Relaxed structures: NiCu4

In NiCu4, a fraction x of the Cu atoms was replaced by Ag. Every composition used one cell of 5 atoms with 4 of these sites, and the atoms and the lattice relaxed.

NiCu4 (I4/m), relaxed in mBEEF (VASP):
{"group": "I4/m", "cell": {"a": 5.643, "c": 3.51}, "sites": [["Cu", "8h", 0.1011, 0.7025, 0.5], ["Ni", "2a", 0, 0, 0]]}

NiCu4 (I4/m), relaxed in WC (SIESTA):
{"group": "I4/m", "cell": {"a": 5.587, "c": 3.544}, "sites": [["Cu", "8h", 0.1008, 0.7013, 0.5], ["Ni", "2a", 0, 0, 0]]}

NiCu3Ag (Cm), relaxed in r2SCAN (our DFT code):
{"group": "Cm", "cell": {"a": 8.191, "b": 3.662, "c": 5.806, "beta": 134.74}, "sites": [["Ag", "2a", 0.1998, 0, 0.5998], ["Cu", "2a", 0.1064, 0.5, 0.8153], ["Cu", "2a", 0.2928, 0.5, 0.3872], ["Cu", "2a", 0.3929, 0, 0.1955], ["Ni", "2a", 0.0082, 0, 0.0021]]}

NiCu3Ag (Cm), relaxed in PBEsol (our DFT code):
{"group": "Cm", "cell": {"a": 8.154, "b": 3.645, "c": 5.777, "beta": 134.8}, "sites": [["Ag", "2a", 0.1999, 0, 0.5998], ["Cu", "2a", 0.106, 0.5, 0.8142], ["Cu", "2a", 0.2933, 0.5, 0.3882], ["Cu", "2a", 0.3933, 0, 0.196], ["Ni", "2a", 0.0074, 0, 0.0018]]}

NiCu2Ag2 (Cm), relaxed in PBEsol (our DFT code):
{"group": "Cm", "cell": {"a": 8.313, "b": 3.773, "c": 5.839, "beta": 133.58}, "sites": [["Ag", "2a", 0.2054, 0, 0.5996], ["Ag", "2a", 0.3951, 0, 0.2002], ["Cu", "2a", 0.102, 0.5, 0.8136], ["Cu", "2a", 0.2975, 0.5, 0.3982], ["Ni", "2a", 0.4999, 0.5, 0.9884]]}

NiCu2Ag2 (Cm), relaxed in mBEEF (VASP):
{"group": "Cm", "cell": {"a": 8.37, "b": 3.795, "c": 5.879, "beta": 133.65}, "sites": [["Ag", "2a", 0.2065, 0, 0.6011], ["Ag", "2a", 0.3951, 0, 0.2008], ["Cu", "2a", 0.1008, 0.5, 0.8127], ["Cu", "2a", 0.296, 0.5, 0.3955], ["Ni", "2a", 0.0017, 0, 0.9898]]}

NiCu2Ag2 (Cm), relaxed in HSE06 (our DFT code):
{"group": "Cm", "cell": {"a": 8.519, "b": 3.808, "c": 5.985, "beta": 134.09}, "sites": [["Ag", "2a", 0.2065, 0, 0.6012], ["Ag", "2a", 0.3948, 0, 0.1986], ["Cu", "2a", 0.1007, 0.5, 0.8124], ["Cu", "2a", 0.2963, 0.5, 0.397], ["Ni", "2a", 0.0018, 0, 0.9907]]}

NiCu2Ag2 (Cm), relaxed in WC (SIESTA):
{"group": "Cm", "cell": {"a": 8.259, "b": 3.823, "c": 5.792, "beta": 132.85}, "sites": [["Ag", "2a", 0.205, 0, 0.5982], ["Ag", "2a", 0.3957, 0, 0.2017], ["Cu", "2a", 0.1038, 0.5, 0.817], ["Cu", "2a", 0.2976, 0.5, 0.3982], ["Ni", "2a", 0.4979, 0.5, 0.9849]]}

NiCuAg3 (Cm), relaxed in PBEsol (our DFT code):
{"group": "Cm", "cell": {"a": 8.556, "b": 3.86, "c": 6.005, "beta": 133.73}, "sites": [["Ag", "2a", 0.1009, 0.5, 0.8105], ["Ag", "2a", 0.2011, 0, 0.5914], ["Ag", "2a", 0.3995, 0, 0.199], ["Cu", "2a", 0.295, 0.5, 0.3989], ["Ni", "2a", 0.0033, 0, 0.0002]]}

NiAg4 (I4/m), relaxed in PBEsol (our DFT code):
{"group": "I4/m", "cell": {"a": 6.25, "c": 3.932}, "sites": [["Ag", "8h", 0.1025, 0.7046, 0.5], ["Ni", "2a", 0, 0, 0]]}

NiAg4 (I4/m), relaxed in mBEEF (VASP):
{"group": "I4/m", "cell": {"a": 6.343, "c": 3.957}, "sites": [["Ag", "8h", 0.1023, 0.7058, 0.5], ["Ni", "2a", 0, 0, 0]]}

NiAg4 (I4/m), relaxed in HSE06 (our DFT code):
{"group": "I4/m", "cell": {"a": 6.372, "c": 3.986}, "sites": [["Ag", "8h", 0.1022, 0.7055, 0.5], ["Ni", "2a", 0, 0, 0]]}

NiAg4 (I4/m), relaxed in WC (SIESTA):
{"group": "I4/m", "cell": {"a": 6.286, "c": 3.943}, "sites": [["Ag", "8h", 0.1025, 0.7049, 0.5], ["Ni", "2a", 0, 0, 0]]}
